Computed properties of Pb2TeSe4S2 (C2)

Pb2TeSe4S2 was built from Sn2TeS6 (P-31m) by replacing 66.7% of the S by Se in an ordered pattern, then replacing Sn by Pb.

How was it computed?
The geometry is from r2SCAN+rVV10 (our DFT code, 500 eV cutoff) under symmetry constraints. Single-point runs followed with the hybrid HSE06 (our DFT code). Values from rVV10 (our DFT code) follow a separate relaxation.

Computing times, on virtual CPUs of a shared AMD EPYC server
Method | k-points | One run
r2SCAN+rVV10 (our DFT code) | 5×5×5 | 1.9 min on 1 CPU
rVV10 (our DFT code) | 5×5×5 | 76 s on 1 CPU
mBEEF (VASP) | 5×5×5 | not given
r2SCAN (GPAW) | 5×5×5 | not given
HSE06 (our DFT code) | 5×5×5 | 91 s on 6 CPUs
One run is the wall time to compute the 9-atom cell from scratch, at fixed geometry with those k-points, plus any analysis of its bands, orbitals and charges, which differs between methods.

The cell's proportions changed by 31% as it relaxed. A machine-learned potential finds that this structure, once disturbed, distorts and gains at least 30 meV per atom. The formation energy's elemental references include the S8 molecule. HSE06 tends to make a metal's bands too wide and its moments too large, so a GGA is often nearer to measurement. The density of states is a broadened average over interpolated bands, and can be 20% or more from the value at the Fermi level itself.

Where are the atoms?
The crystal is monoclinic (C2). Its primitive cell in extended XYZ format, in Å:
9
Lattice="7.1319 -0.114 0.2103 -3.6647 6.3475 -0.4205 0.174 -0.3013 5.3081" pbc="T T T"
Se 2.351 0.04 1.793
Se 5.849 2.103 1.911
Se 4.92 3.712 3.397
Se 1.384 1.715 3.515
S 1.425 5.966 3.65
S 2.389 4.297 1.238
Pb -0.055 4.2 -0.21
Pb 3.509 2.026 0
Te 3.219 6.09 -0.21

What does the calculation predict?
Formation energy (eV/atom): r2SCAN+rVV10 gives −0.150, rVV10 gives −0.143
Volume per atom (Å³): r2SCAN+rVV10 gives 26.35, rVV10 gives 27.73
Density of states at E_F (states/eV per atom): r2SCAN+rVV10 gives 0.44, HSE06 gives 0.37, rVV10 gives 0.51
Highest phonon at Γ (cm⁻¹): r2SCAN+rVV10 gives 274, rVV10 gives 251

It has no band gap in r2SCAN+rVV10. It has none in HSE06 either. Local-orbital LDA in the program CP2K disagrees on the volume per atom, giving 24.12 Å³.

What is known of its stability?
At 0 K, r2SCAN+rVV10 finds no imaginary vibration at the zone centre.